Relaxed structures: RhCu2Al4

In RhCu2Al4, every Rh atom was replaced by Ni, Ru or Ag. Each began in the structure of RhCu2Al4, and the atoms and the lattice relaxed within its symmetry.

RhCu2Al4 (I4/mmm), relaxed in PBEsol (our DFT code):
{"group": "I4/mmm", "cell": {"a": 5.794, "c": 5.998}, "sites": [["Al", "8f", 0.25, 0.25, 0.25], ["Cu", "4c", 0, 0.5, 0], ["Rh", "2a", 0, 0, 0]]}

RhCu2Al4 (I4/mmm), relaxed in LDA (VASP):
{"group": "I4/mmm", "cell": {"a": 5.752, "c": 5.951}, "sites": [["Al", "8f", 0.25, 0.25, 0.25], ["Cu", "4c", 0, 0.5, 0], ["Rh", "2a", 0, 0, 0]]}

RhCu2Al4 (I4/mmm), relaxed in MS1 (VASP):
{"group": "I4/mmm", "cell": {"a": 5.805, "c": 6.008}, "sites": [["Al", "8f", 0.25, 0.25, 0.25], ["Cu", "4c", 0, 0.5, 0], ["Rh", "2a", 0, 0, 0]]}

NiCu2Al4 (I4/mmm), relaxed in LDA (VASP):
{"group": "I4/mmm", "cell": {"a": 5.692, "c": 5.798}, "sites": [["Al", "8f", 0.25, 0.25, 0.25], ["Cu", "4c", 0, 0.5, 0], ["Ni", "2a", 0, 0, 0]]}

NiCu2Al4 (I4/mmm), relaxed in MS1 (VASP):
{"group": "I4/mmm", "cell": {"a": 5.741, "c": 5.864}, "sites": [["Al", "8f", 0.25, 0.25, 0.25], ["Cu", "4c", 0, 0.5, 0], ["Ni", "2a", 0, 0, 0]]}

RuCu2Al4 (I4/mmm), relaxed in PBEsol (our DFT code):
{"group": "I4/mmm", "cell": {"a": 5.656, "c": 6.296}, "sites": [["Al", "8f", 0.25, 0.25, 0.25], ["Cu", "4c", 0, 0.5, 0], ["Ru", "2a", 0, 0, 0]]}

RuCu2Al4 (I4/mmm), relaxed in LDA (VASP):
{"group": "I4/mmm", "cell": {"a": 5.617, "c": 6.244}, "sites": [["Al", "8f", 0.25, 0.25, 0.25], ["Cu", "4c", 0, 0.5, 0], ["Ru", "2a", 0, 0, 0]]}

RuCu2Al4 (I4/mmm), relaxed in MS1 (VASP):
{"group": "I4/mmm", "cell": {"a": 5.666, "c": 6.3}, "sites": [["Al", "8f", 0.25, 0.25, 0.25], ["Cu", "4c", 0, 0.5, 0], ["Ru", "2a", 0, 0, 0]]}

AgCu2Al4 (I4/mmm), unstable to distortion according to a learned potential, relaxed in PBEsol (our DFT code):
{"group": "I4/mmm", "cell": {"a": 6.111, "c": 5.745}, "sites": [["Ag", "2a", 0, 0, 0], ["Al", "8f", 0.25, 0.25, 0.25], ["Cu", "4c", 0, 0.5, 0]]}

AgCu2Al4 (I4/mmm), unstable to distortion according to a learned potential, relaxed in LDA (VASP):
{"group": "I4/mmm", "cell": {"a": 6.058, "c": 5.7}, "sites": [["Ag", "2a", 0, 0, 0], ["Al", "8f", 0.25, 0.25, 0.25], ["Cu", "4c", 0, 0.5, 0]]}

AgCu2Al4 (I4/mmm), unstable to distortion according to a learned potential, relaxed in MS1 (VASP):
{"group": "I4/mmm", "cell": {"a": 6.097, "c": 5.792}, "sites": [["Ag", "2a", 0, 0, 0], ["Al", "8f", 0.25, 0.25, 0.25], ["Cu", "4c", 0, 0.5, 0]]}

AgCu2Al4 (I4/mmm), held on the lattice of RhCu2Al4, relaxed in r2SCAN (our DFT code):
{"group": "I4/mmm", "cell": {"a": 5.812, "c": 5.988}, "sites": [["Ag", "2a", 0, 0, 0], ["Al", "8f", 0.25, 0.25, 0.25], ["Cu", "4c", 0, 0.5, 0]]}

AgCu2Al4 (I4/mmm), held on the lattice of RhCu2Al4, relaxed in PBEsol (our DFT code):
{"group": "I4/mmm", "cell": {"a": 5.794, "c": 5.998}, "sites": [["Ag", "2a", 0, 0, 0], ["Al", "8f", 0.25, 0.25, 0.25], ["Cu", "4c", 0, 0.5, 0]]}

AgCu2Al4 (I4/mmm), held on the lattice of RhCu2Al4, relaxed in LDA (VASP):
{"group": "I4/mmm", "cell": {"a": 5.752, "c": 5.951}, "sites": [["Ag", "2a", 0, 0, 0], ["Al", "8f", 0.25, 0.25, 0.25], ["Cu", "4c", 0, 0.5, 0]]}

AgCu2Al4 (I4/mmm), held on the lattice of RhCu2Al4, relaxed in MS1 (VASP):
{"group": "I4/mmm", "cell": {"a": 5.805, "c": 6.008}, "sites": [["Ag", "2a", 0, 0, 0], ["Al", "8f", 0.25, 0.25, 0.25], ["Cu", "4c", 0, 0.5, 0]]}
